Relaxed structures: In2Al3As2Sb3

In In2Al3As2Sb3, every As atom was replaced by N or P. Each began in the structure of In2Al3As2Sb3, and the atoms and the lattice relaxed within its symmetry.

In2Al3As2Sb3 (R3m), relaxed in PBEsol (our DFT code):
{"group": "R3m", "cell": {"a": 4.327, "c": 53.112}, "sites": [["Al", "3a", 0, 0, 0.1967], ["Al", "3a", 0, 0, 0.5972], ["Al", "3a", 0, 0, 0.8041], ["As", "3a", 0, 0, 0.051], ["As", "3a", 0, 0, 0.8506], ["In", "3a", 0, 0, 0.0017], ["In", "3a", 0, 0, 0.4007], ["Sb", "3a", 0, 0, 0.247], ["Sb", "3a", 0, 0, 0.4538], ["Sb", "3a", 0, 0, 0.6471]]}

In2Al3As2Sb3 (R3m), relaxed in AM05 (VASP):
{"group": "R3m", "cell": {"a": 4.341, "c": 53.271}, "sites": [["Al", "3a", 0, 0, 0.1959], ["Al", "3a", 0, 0, 0.4027], ["Al", "3a", 0, 0, 0.8033], ["As", "3a", 0, 0, 0.1494], ["As", "3a", 0, 0, 0.9491], ["In", "3a", 0, 0, 0.5993], ["In", "3a", 0, 0, 0.9983], ["Sb", "3a", 0, 0, 0.3528], ["Sb", "3a", 0, 0, 0.5462], ["Sb", "3a", 0, 0, 0.753]]}

In2Al3As2Sb3 (R3m), relaxed in mBEEF (VASP):
{"group": "R3m", "cell": {"a": 4.338, "c": 53.251}, "sites": [["Al", "3a", 0, 0, 0.1971], ["Al", "3a", 0, 0, 0.5974], ["Al", "3a", 0, 0, 0.8041], ["As", "3a", 0, 0, 0.0507], ["As", "3a", 0, 0, 0.8505], ["In", "3a", 0, 0, 0.0013], ["In", "3a", 0, 0, 0.4006], ["Sb", "3a", 0, 0, 0.2473], ["Sb", "3a", 0, 0, 0.4538], ["Sb", "3a", 0, 0, 0.6472]]}

In2Al3As2Sb3 (R3m), relaxed in r2SCAN+D4 (our DFT code):
{"group": "R3m", "cell": {"a": 4.325, "c": 53.136}, "sites": [["Al", "3a", 0, 0, 0.1958], ["Al", "3a", 0, 0, 0.4028], ["Al", "3a", 0, 0, 0.8031], ["As", "3a", 0, 0, 0.1495], ["As", "3a", 0, 0, 0.9491], ["In", "3a", 0, 0, 0.5993], ["In", "3a", 0, 0, 0.9984], ["Sb", "3a", 0, 0, 0.353], ["Sb", "3a", 0, 0, 0.5461], ["Sb", "3a", 0, 0, 0.753]]}

In2Al3As2Sb3 (R3m), relaxed in HSEsol (our DFT code):
{"group": "R3m", "cell": {"a": 4.302, "c": 52.816}, "sites": [["Al", "3a", 0, 0, 0.1969], ["Al", "3a", 0, 0, 0.5974], ["Al", "3a", 0, 0, 0.804], ["As", "3a", 0, 0, 0.0509], ["As", "3a", 0, 0, 0.8505], ["In", "3a", 0, 0, 0.0016], ["In", "3a", 0, 0, 0.4006], ["Sb", "3a", 0, 0, 0.2471], ["Sb", "3a", 0, 0, 0.4536], ["Sb", "3a", 0, 0, 0.6473]]}

In2Al3N2Sb3 (R3m), unstable to distortion according to a learned potential, relaxed in PBEsol (our DFT code):
{"group": "R3m", "cell": {"a": 3.915, "c": 51.225}, "sites": [["Al", "3a", 0, 0, 0.1881], ["Al", "3a", 0, 0, 0.5969], ["Al", "3a", 0, 0, 0.8115], ["In", "3a", 0, 0, 0.0122], ["In", "3a", 0, 0, 0.3976], ["N", "3a", 0, 0, 0.0536], ["N", "3a", 0, 0, 0.848], ["Sb", "3a", 0, 0, 0.2405], ["Sb", "3a", 0, 0, 0.4532], ["Sb", "3a", 0, 0, 0.6484]]}

In2Al3N2Sb3 (R3m), unstable to distortion according to a learned potential, relaxed in r2SCAN+D4 (our DFT code):
{"group": "R3m", "cell": {"a": 3.954, "c": 50.71}, "sites": [["Al", "3a", 0, 0, 0.189], ["Al", "3a", 0, 0, 0.5967], ["Al", "3a", 0, 0, 0.8111], ["In", "3a", 0, 0, 0.0114], ["In", "3a", 0, 0, 0.3974], ["N", "3a", 0, 0, 0.0533], ["N", "3a", 0, 0, 0.8478], ["Sb", "3a", 0, 0, 0.2413], ["Sb", "3a", 0, 0, 0.4535], ["Sb", "3a", 0, 0, 0.6486]]}

In2Al3N2Sb3 (R3m), unstable to distortion according to a learned potential, relaxed in HSE06 (our DFT code):
{"group": "R3m", "cell": {"a": 3.966, "c": 50.61}, "sites": [["Al", "3a", 0, 0, 0.1891], ["Al", "3a", 0, 0, 0.4034], ["Al", "3a", 0, 0, 0.811], ["In", "3a", 0, 0, 0.6024], ["In", "3a", 0, 0, 0.9888], ["N", "3a", 0, 0, 0.1524], ["N", "3a", 0, 0, 0.9468], ["Sb", "3a", 0, 0, 0.3513], ["Sb", "3a", 0, 0, 0.5463], ["Sb", "3a", 0, 0, 0.7586]]}

In2Al3N2Sb3 (R3m), unstable to distortion according to a learned potential, relaxed in LDA (CP2K):
{"group": "R3m", "cell": {"a": 3.906, "c": 50.541}, "sites": [["Al", "3a", 0, 0, 0.1887], ["Al", "3a", 0, 0, 0.4034], ["Al", "3a", 0, 0, 0.8115], ["In", "3a", 0, 0, 0.6024], ["In", "3a", 0, 0, 0.9883], ["N", "3a", 0, 0, 0.1521], ["N", "3a", 0, 0, 0.9465], ["Sb", "3a", 0, 0, 0.3516], ["Sb", "3a", 0, 0, 0.5465], ["Sb", "3a", 0, 0, 0.759]]}

In2Al3P2Sb3 (R3m), relaxed in r2SCAN (our DFT code):
{"group": "R3m", "cell": {"a": 4.279, "c": 52.705}, "sites": [["Al", "3a", 0, 0, 0.1956], ["Al", "3a", 0, 0, 0.5973], ["Al", "3a", 0, 0, 0.8049], ["In", "3a", 0, 0, 0.0031], ["In", "3a", 0, 0, 0.4001], ["P", "3a", 0, 0, 0.0514], ["P", "3a", 0, 0, 0.8501], ["Sb", "3a", 0, 0, 0.2462], ["Sb", "3a", 0, 0, 0.4538], ["Sb", "3a", 0, 0, 0.6475]]}

In2Al3P2Sb3 (R3m), relaxed in PBEsol (our DFT code):
{"group": "R3m", "cell": {"a": 4.262, "c": 52.499}, "sites": [["Al", "3a", 0, 0, 0.1953], ["Al", "3a", 0, 0, 0.5972], ["Al", "3a", 0, 0, 0.805], ["In", "3a", 0, 0, 0.0034], ["In", "3a", 0, 0, 0.4001], ["P", "3a", 0, 0, 0.0515], ["P", "3a", 0, 0, 0.8502], ["Sb", "3a", 0, 0, 0.2461], ["Sb", "3a", 0, 0, 0.4537], ["Sb", "3a", 0, 0, 0.6476]]}

In2Al3P2Sb3 (R3m), relaxed in AM05 (VASP):
{"group": "R3m", "cell": {"a": 4.274, "c": 52.632}, "sites": [["Al", "3a", 0, 0, 0.1952], ["Al", "3a", 0, 0, 0.5973], ["Al", "3a", 0, 0, 0.805], ["In", "3a", 0, 0, 0.0033], ["In", "3a", 0, 0, 0.4], ["P", "3a", 0, 0, 0.0515], ["P", "3a", 0, 0, 0.8502], ["Sb", "3a", 0, 0, 0.2461], ["Sb", "3a", 0, 0, 0.4537], ["Sb", "3a", 0, 0, 0.6477]]}

In2Al3P2Sb3 (R3m), relaxed in mBEEF (VASP):
{"group": "R3m", "cell": {"a": 4.274, "c": 52.662}, "sites": [["Al", "3a", 0, 0, 0.1951], ["Al", "3a", 0, 0, 0.4027], ["Al", "3a", 0, 0, 0.8044], ["In", "3a", 0, 0, 0.5997], ["In", "3a", 0, 0, 0.9971], ["P", "3a", 0, 0, 0.1501], ["P", "3a", 0, 0, 0.9487], ["Sb", "3a", 0, 0, 0.3523], ["Sb", "3a", 0, 0, 0.5462], ["Sb", "3a", 0, 0, 0.7537]]}

In2Al3P2Sb3 (R3m), relaxed in r2SCAN+D4 (our DFT code):
{"group": "R3m", "cell": {"a": 4.264, "c": 52.533}, "sites": [["Al", "3a", 0, 0, 0.1955], ["Al", "3a", 0, 0, 0.5972], ["Al", "3a", 0, 0, 0.805], ["In", "3a", 0, 0, 0.0032], ["In", "3a", 0, 0, 0.4001], ["P", "3a", 0, 0, 0.0514], ["P", "3a", 0, 0, 0.8501], ["Sb", "3a", 0, 0, 0.2462], ["Sb", "3a", 0, 0, 0.4538], ["Sb", "3a", 0, 0, 0.6475]]}

In2Al3P2Sb3 (R3m), relaxed in HSE06 (our DFT code):
{"group": "R3m", "cell": {"a": 4.274, "c": 52.624}, "sites": [["Al", "3a", 0, 0, 0.1956], ["Al", "3a", 0, 0, 0.5973], ["Al", "3a", 0, 0, 0.8049], ["In", "3a", 0, 0, 0.003], ["In", "3a", 0, 0, 0.4], ["P", "3a", 0, 0, 0.0514], ["P", "3a", 0, 0, 0.8501], ["Sb", "3a", 0, 0, 0.2463], ["Sb", "3a", 0, 0, 0.4538], ["Sb", "3a", 0, 0, 0.6476]]}

In2Al3P2Sb3 (R3m), relaxed in HSEsol (our DFT code):
{"group": "R3m", "cell": {"a": 4.242, "c": 52.207}, "sites": [["Al", "3a", 0, 0, 0.1956], ["Al", "3a", 0, 0, 0.5975], ["Al", "3a", 0, 0, 0.8048], ["In", "3a", 0, 0, 0.0031], ["In", "3a", 0, 0, 0.3999], ["P", "3a", 0, 0, 0.0514], ["P", "3a", 0, 0, 0.8501], ["Sb", "3a", 0, 0, 0.2463], ["Sb", "3a", 0, 0, 0.4535], ["Sb", "3a", 0, 0, 0.6478]]}

In2Al3P2Sb3 (R3m), relaxed in LDA (CP2K):
{"group": "R3m", "cell": {"a": 4.231, "c": 52.054}, "sites": [["Al", "3a", 0, 0, 0.1952], ["Al", "3a", 0, 0, 0.4028], ["Al", "3a", 0, 0, 0.8045], ["In", "3a", 0, 0, 0.5999], ["In", "3a", 0, 0, 0.9968], ["P", "3a", 0, 0, 0.1499], ["P", "3a", 0, 0, 0.9485], ["Sb", "3a", 0, 0, 0.3524], ["Sb", "3a", 0, 0, 0.5462], ["Sb", "3a", 0, 0, 0.7538]]}

In2Al3P2Sb3 (R3m), held on the lattice of In2Al3As2Sb3, relaxed in r2SCAN (our DFT code):
{"group": "R3m", "cell": {"a": 4.341, "c": 53.315}, "sites": [["Al", "3a", 0, 0, 0.1957], ["Al", "3a", 0, 0, 0.5973], ["Al", "3a", 0, 0, 0.8049], ["In", "3a", 0, 0, 0.003], ["In", "3a", 0, 0, 0.4], ["P", "3a", 0, 0, 0.0513], ["P", "3a", 0, 0, 0.8499], ["Sb", "3a", 0, 0, 0.2464], ["Sb", "3a", 0, 0, 0.4539], ["Sb", "3a", 0, 0, 0.6477]]}

In2Al3P2Sb3 (R3m), held on the lattice of In2Al3As2Sb3, relaxed in PBEsol (our DFT code):
{"group": "R3m", "cell": {"a": 4.327, "c": 53.112}, "sites": [["Al", "3a", 0, 0, 0.1954], ["Al", "3a", 0, 0, 0.5972], ["Al", "3a", 0, 0, 0.8049], ["In", "3a", 0, 0, 0.0032], ["In", "3a", 0, 0, 0.4], ["P", "3a", 0, 0, 0.0514], ["P", "3a", 0, 0, 0.85], ["Sb", "3a", 0, 0, 0.2463], ["Sb", "3a", 0, 0, 0.4538], ["Sb", "3a", 0, 0, 0.6478]]}

In2Al3P2Sb3 (R3m), held on the lattice of In2Al3As2Sb3, relaxed in r2SCAN+D4 (our DFT code):
{"group": "R3m", "cell": {"a": 4.325, "c": 53.137}, "sites": [["Al", "3a", 0, 0, 0.1951], ["Al", "3a", 0, 0, 0.4027], ["Al", "3a", 0, 0, 0.8043], ["In", "3a", 0, 0, 0.6], ["In", "3a", 0, 0, 0.997], ["P", "3a", 0, 0, 0.15], ["P", "3a", 0, 0, 0.9487], ["Sb", "3a", 0, 0, 0.3523], ["Sb", "3a", 0, 0, 0.5462], ["Sb", "3a", 0, 0, 0.7536]]}

In2Al3P2Sb3 (R3m), held on the lattice of In2Al3As2Sb3, relaxed in HSE06 (our DFT code):
{"group": "R3m", "cell": {"a": 4.338, "c": 53.256}, "sites": [["Al", "3a", 0, 0, 0.1951], ["Al", "3a", 0, 0, 0.4026], ["Al", "3a", 0, 0, 0.8043], ["In", "3a", 0, 0, 0.6], ["In", "3a", 0, 0, 0.9971], ["P", "3a", 0, 0, 0.1501], ["P", "3a", 0, 0, 0.9488], ["Sb", "3a", 0, 0, 0.3522], ["Sb", "3a", 0, 0, 0.5462], ["Sb", "3a", 0, 0, 0.7535]]}

In2Al3P2Sb3 (R3m), held on the lattice of In2Al3As2Sb3, relaxed in LDA (CP2K):
{"group": "R3m", "cell": {"a": 4.293, "c": 52.676}, "sites": [["Al", "3a", 0, 0, 0.1953], ["Al", "3a", 0, 0, 0.4027], ["Al", "3a", 0, 0, 0.8044], ["In", "3a", 0, 0, 0.6], ["In", "3a", 0, 0, 0.9969], ["P", "3a", 0, 0, 0.1501], ["P", "3a", 0, 0, 0.9486], ["Sb", "3a", 0, 0, 0.3522], ["Sb", "3a", 0, 0, 0.5462], ["Sb", "3a", 0, 0, 0.7536]]}
